Relaxed structures: K2PdS2

Films of K2PdS2 with (100) faces were cut to different thicknesses. Each has the bulk's composition, and bare surfaces. Indices refer to the conventional cell of the ordered crystal (Pbam). The in-plane lattice was held at the bulk's, and all atoms relaxed.

K2PdS2 (Pbam), relaxed in HSE06:
{"group": "Pbam", "cell": {"a": 6.933, "b": 10.039, "c": 3.545}, "sites": [["K", "4g", 0.0766, 0.3329, 0], ["Pd", "2a", 0, 0, 0], ["S", "4h", 0.2015, 0.0711, 0.5]]}

The (100) surface of K2PdS2 (Pbam), 6.8 Å film, relaxed in HSE06:
10
Lattice="10.0393 0 0 0 3.5446 0 0 0 19.1717" pbc="T T F"
K 2.51 0 7.434
K 7.529 0 7.434
S 0 1.772 8.015
S 5.02 1.772 8.015
Pd 0 0 9.586
Pd 5.02 0 9.586
S 0 1.772 11.156
S 5.02 1.772 11.156
K 2.51 0 11.738
K 7.529 0 11.738

The (100) surface of K2PdS2 (Pbam), 6.8 Å film, relaxed in PBEsol:
10
Lattice="9.9107 0 0 0 3.5357 0 0 0 19.1717" pbc="T T F"
K 2.478 0 7.478
K 7.433 0 7.478
S 0 1.768 8.035
S 4.955 1.768 8.035
Pd 0 0 9.586
Pd 4.955 0 9.586
S 0 1.768 11.137
S 4.955 1.768 11.137
K 2.478 0 11.694
K 7.433 0 11.694

The (100) surface of K2PdS2 (Pbam), 6.8 Å film, relaxed in r2SCAN:
10
Lattice="9.9637 0 0 0 3.5539 0 0 0 19.1717" pbc="T T F"
K 2.491 0 7.441
K 7.473 0 7.441
S 0 1.777 8.008
S 4.982 1.777 8.008
Pd 0 0 9.586
Pd 4.982 0 9.586
S 0 1.777 11.163
S 4.982 1.777 11.163
K 2.491 0 11.731
K 7.473 0 11.731

The (100) surface of K2PdS2 (Pbam), 10.2 Å film, relaxed in HSE06:
15
Lattice="10.0393 0 0 0 3.5446 0 0 0 22.5777" pbc="T T F"
S 4.273 1.772 6.652
K 1.929 0 7.321
Pd 5.043 0 7.978
K 8.162 0 8.476
S 5.823 1.772 9.367
S 0.523 1.772 9.789
K 3.372 0 10.713
Pd 0 0 11.289
K 6.667 0 11.865
S 9.516 1.772 12.789
S 4.216 1.772 13.211
K 1.877 0 14.102
Pd 4.996 0 14.6
K 8.11 0 15.257
S 5.766 1.772 15.926

The (100) surface of K2PdS2 (Pbam), 10.2 Å film, relaxed in PBEsol:
15
Lattice="9.9107 0 0 0 3.5357 0 0 0 22.5777" pbc="T T F"
S 4.242 1.768 6.694
K 1.911 0 7.401
Pd 4.975 0 8.026
K 8.052 0 8.5
S 5.727 1.768 9.404
S 0.521 1.768 9.808
K 3.315 0 10.739
Pd 0 0 11.289
K 6.596 0 11.839
S 9.39 1.768 12.769
S 4.183 1.768 13.174
K 1.859 0 14.078
Pd 4.936 0 14.552
K 8 0 15.176
S 5.668 1.768 15.884

The (100) surface of K2PdS2 (Pbam), 10.2 Å film, relaxed in r2SCAN:
15
Lattice="9.9637 0 0 0 3.5539 0 0 0 22.5777" pbc="T T F"
S 4.274 1.777 6.624
K 1.924 0 7.342
Pd 5.008 0 7.978
K 8.101 0 8.472
S 5.768 1.777 9.393
S 0.541 1.777 9.783
K 3.338 0 10.714
Pd 0 0 11.289
K 6.626 0 11.864
S 9.423 1.777 12.795
S 4.196 1.777 13.185
K 1.863 0 14.106
Pd 4.955 0 14.6
K 8.039 0 15.236
S 5.689 1.777 15.954

The (100) surface of K2PdS2 (Pbam), 13.6 Å film, relaxed in HSE06:
20
Lattice="10.0393 0 0 0 3.5446 0 0 0 25.9838" pbc="T T F"
S 4.407 1.772 6.627
K 1.987 0 7.165
Pd 5.021 0 8.032
K 8.072 0 8.399
S 0.569 1.772 9.5
S 5.696 1.772 9.481
K 3.306 0 10.747
Pd 10.022 0 10.975
K 6.689 0 11.89
S 9.446 1.772 12.433
S 4.427 1.772 13.55
K 1.67 0 14.094
Pd 5.003 0 15.008
K 8.326 0 15.237
S 0.677 1.772 16.503
S 5.589 1.772 16.484
K 3.052 0 17.585
Pd 0.001 0 17.952
K 7.006 0 18.819
S 9.427 1.772 19.357

The (100) surface of K2PdS2 (Pbam), 13.6 Å film, relaxed in PBEsol:
20
Lattice="9.9107 0 0 0 3.5357 0 0 0 25.9838" pbc="T T F"
S 4.371 1.768 6.72
K 1.963 0 7.283
Pd 4.952 0 8.125
K 7.965 0 8.455
S 0.563 1.768 9.552
S 5.611 1.768 9.556
K 3.249 0 10.809
Pd 9.891 0 11.007
K 6.612 0 11.904
S 9.334 1.768 12.453
S 4.378 1.768 13.531
K 1.657 0 14.08
Pd 4.935 0 14.977
K 8.204 0 15.175
S 0.655 1.768 16.428
S 5.518 1.768 16.432
K 3.009 0 17.529
Pd 9.907 0 17.859
K 6.918 0 18.701
S 9.327 1.768 19.264

The (100) surface of K2PdS2 (Pbam), 13.6 Å film, relaxed in r2SCAN:
20
Lattice="9.9637 0 0 0 3.5539 0 0 0 25.9838" pbc="T T F"
S 4.416 1.777 6.627
K 1.984 0 7.19
Pd 4.982 0 8.059
K 8.004 0 8.405
S 0.578 1.777 9.496
S 5.639 1.777 9.529
K 3.261 0 10.776
Pd 9.938 0 10.978
K 6.635 0 11.906
S 9.362 1.777 12.445
S 4.381 1.777 13.538
K 1.653 0 14.077
Pd 4.956 0 15.006
K 8.243 0 15.208
S 0.657 1.777 16.455
S 5.56 1.777 16.488
K 3.022 0 17.579
Pd 0.001 0 17.925
K 6.965 0 18.793
S 9.398 1.777 19.357
